Relaxed structures: In2TeSe

Sheets with different numbers of (0001) layers were taken from layered In2TeSe, stacked as in the bulk. Indices refer to the conventional cell of the ordered crystal (R3m). Each sheet stands free in vacuum, and its atoms and in-plane lattice relaxed.

In2TeSe (R3m), relaxed in PBE+D3(BJ) (GPAW):
{"group": "R3m", "cell": {"a": 4.17, "c": 25.316}, "sites": [["In", "3a", 0, 0, 0.0037], ["In", "3a", 0, 0, 0.1135], ["Se", "3a", 0, 0, 0.828], ["Te", "3a", 0, 0, 0.6125]]}

In2TeSe (R3m), relaxed in LDA (CP2K):
{"group": "R3m", "cell": {"a": 4.136, "c": 25.18}, "sites": [["In", "3a", 0, 0, 0.004], ["In", "3a", 0, 0, 0.1132], ["Se", "3a", 0, 0, 0.8273], ["Te", "3a", 0, 0, 0.6131]]}

A sheet of In2TeSe (R3m), 1 layer, relaxed in PBE+D3(BJ) (GPAW):
4
Lattice="4.1567 0 0 -2.0784 3.5998 0 0 0 18.4707" pbc="T T F"
Te 2.078 1.2 6.493
In 0 0 7.974
In 0 0 10.757
Se 2.078 1.2 11.977

A sheet of In2TeSe (R3m), 1 layer, relaxed in LDA (CP2K):
4
Lattice="4.1122 0 0 -2.0561 3.5613 0 0 0 18.4707" pbc="T T F"
Te 2.056 1.187 6.533
In 0 0 7.993
In 0 0 10.737
Se 2.056 1.187 11.938

A sheet of In2TeSe (R3m), 2 layers, relaxed in PBE+D3(BJ) (GPAW):
8
Lattice="4.1613 0 0 -2.0806 3.6038 0 0 0 26.9387" pbc="T T F"
Te 2.081 1.201 6.491
In 0 0 7.969
In 0 0 10.752
Se 2.081 1.201 11.966
Te 0 2.403 14.972
In 2.081 1.201 16.448
In 2.081 1.201 19.231
Se 0 2.403 20.446

A sheet of In2TeSe (R3m), 2 layers, relaxed in LDA (CP2K):
8
Lattice="4.1228 0 0 -2.0614 3.5705 0 0 0 26.9387" pbc="T T F"
Te 2.061 1.19 6.56
In 0 0 8.016
In 0 0 10.762
Se 2.061 1.19 11.963
Te 0 2.38 14.978
In 2.061 1.19 16.437
In 2.061 1.19 19.183
Se 0 2.38 20.375
